Crystal record: MnInGaTe4 (I-4)

This crystal was built from MgInGaTe4 (I-4; itself a constructed crystal) by replacing Mg by Mn.

Method
Our DFT code relaxed the cell in PBEsol, with our DFT code's soft PAW datasets, plane waves to 420 eV, Gaussian smearing of 0.02 eV. A copy was also relaxed with the hybrid HSE06 (VASP).

Computing times, on virtual CPUs of a shared AMD EPYC server
Method | k-points | One run
PBEsol (our DFT code) | 6×6×6 | 2 min on 1 CPU
r2SCAN (our DFT code) | 6×6×6 | 1.9 min on 1 CPU
TASK (VASP) | 6×6×6 | not given
M05-2X (VASP) | 3×3×3 | not given
HSE06 (VASP) | 3×3×3 | not given
HSE06 (our DFT code) | 3×3×3 | 89 s on 2 CPUs
PBEsol+DMFT (w2dynamics) | 6×6×6 | not given
One run is the wall time to compute the 7-atom cell from scratch, at fixed geometry with those k-points, plus any analysis of its bands, orbitals and charges, which differs between methods. Semilocal runs correct the energies, forces and stresses of HSE06 (VASP) and HSE06 (our DFT code) for a coarse k-mesh, and a single run's time leaves them out. DMFT's k-points and times are for primitive cells, which can have fewer atoms, and one run covers its bands and all the iterations of its loop.

Spin-orbit coupling is left out of the properties listed below, though the crystal holds Te. The formation energy's elemental references include antiferromagnetic fcc Mn. The HSE06 k-mesh is coarse, which can put its gap about 0.1 eV off. Bulk MnInGaTe4 was computed with parallel spins. At its relaxed geometry under PBEsol, the lower of two antiparallel starts ends about 15 meV per magnetic atom lower, so the moment, gap and stability given are not the ground state's.

Structure
data_MnInGaTe4
_symmetry_space_group_name_H-M 'I-4'
_symmetry_Int_Tables_number 82
_cell_length_a 6.038
_cell_length_b 6.038
_cell_length_c 12.092
_cell_angle_alpha 90
_cell_angle_beta 90
_cell_angle_gamma 90
loop_
_atom_site_label
_atom_site_fract_x
_atom_site_fract_y
_atom_site_fract_z
Mn1 0 0 0
Ga1 0 0 0.5
In1 0.5 0 0.25
Te1 0.2144 0.2776 0.3701

Properties
Property | Method and value
Band gap (eV) | PBEsol gives 0.06, HSE06 gives 1.63
Formation energy (eV/atom) | PBEsol gives −0.187, HSE06 gives −0.532
Spin moment per atom (μB) | PBEsol gives 0.71, HSE06 gives 0.71
Volume per atom (Å³) | PBEsol gives 31.49, HSE06 gives 33.62

The PBEsol gap is so narrow that the bands may be crossed or inverted. M05-2X typically makes a semiconductor's gap 2.1 eV too wide. The hybrid M05-2X in the program VASP disagrees on the band gap, giving 3.69 eV. Dynamical mean-field theory (PBEsol+DMFT in w2dynamics; U = 6 eV and J = 0.76 eV on Mn d; a static U of 2 eV on Te p) describes the paramagnet at 600 K. Such results depend on U and J, and a gap is typically 0.6 eV off. The paramagnet is an insulator, whose states are 9% Mn d just below the gap and 4% just above. It has a gap of about 1.2 eV and unscreened d moments of up to 4.8 μB.

Experiment
A sample of this composition has been made, with a cell that fits I-42m (quoted by Mammadov et al., 2022).

Stability
At 0 K, PBEsol finds no imaginary vibration at the zone centre.